Ca2Au2Ag2Si3Ge (C2)

Ca2Au2Ag2Si3Ge was derived from CaAuCuGe2 (I-4m2) by replacing Cu by Ag, then replacing 75% of the Ge by Si in an ordered pattern.

Method
We optimised the atoms and lattice with plane-wave r2SCAN, keeping the symmetry. For comparison we relaxed it with the hybrid HSE06, PBEsol and the machine-learned potential PET-MAD-S 1.6.

Computing times, on virtual CPUs of a shared Intel Xeon server
Method | k-points | One run
r2SCAN | 8×8×7 | 3.8 min on 4 CPUs
PBEsol | 8×8×7 | 2.9 min on 4 CPUs
HSE06 | 8×8×7 | 4.7 min on 16 CPUs
PET-MAD-S 1.6 | n/a | under 1 s on 1 CPU
One run is the wall time to compute the 10-atom cell from scratch, at fixed geometry with those k-points, plus any analysis of its bands, orbitals and charges, which differs between methods.

HSE06 tends to make a metal's bands too wide and its moments too large, so a GGA is often nearer to measurement. The density of states is a broadened average over interpolated bands, and can be 20% or more from the value at the Fermi level itself.

Structure
data_Ca2Au2Ag2Si3Ge
_symmetry_space_group_name_H-M 'C2'
_symmetry_Int_Tables_number 5
_cell_length_a 6.069
_cell_length_b 10.403
_cell_length_c 6.089
_cell_angle_alpha 90
_cell_angle_beta 90.18
_cell_angle_gamma 90
loop_
_atom_site_label
_atom_site_fract_x
_atom_site_fract_y
_atom_site_fract_z
Ca1 0 0.9997 0
Ca2 0 0.5 0.5
Ag1 0.2507 0.2491 0.2464
Si1 0 0.6103 0
Si2 0 0.1179 0.5
Ge1 0 0.8927 0.5
Si3 0 0.3894 0
Au1 0.2566 0.746 0.2417

Properties
Property | Method and value
Formation energy (eV/atom) | r2SCAN gives −0.414, HSE06 gives −0.370, PBEsol gives −0.452, PET-MAD-S 1.6 gives −0.404
Volume per atom (Å³) | r2SCAN gives 19.22, HSE06 gives 19.35, PBEsol gives 18.80, PET-MAD-S 1.6 gives 19.26
Bulk modulus (GPa) | PET-MAD-S 1.6 gives 86
Density of states within 0.4 eV of E_F (states/eV per atom) | r2SCAN gives 0.28, HSE06 gives 0.24, PBEsol gives 0.29

It has no band gap in r2SCAN. It has none in HSE06 either.

Stability
At 0 K, r2SCAN finds no imaginary vibration at the zone centre.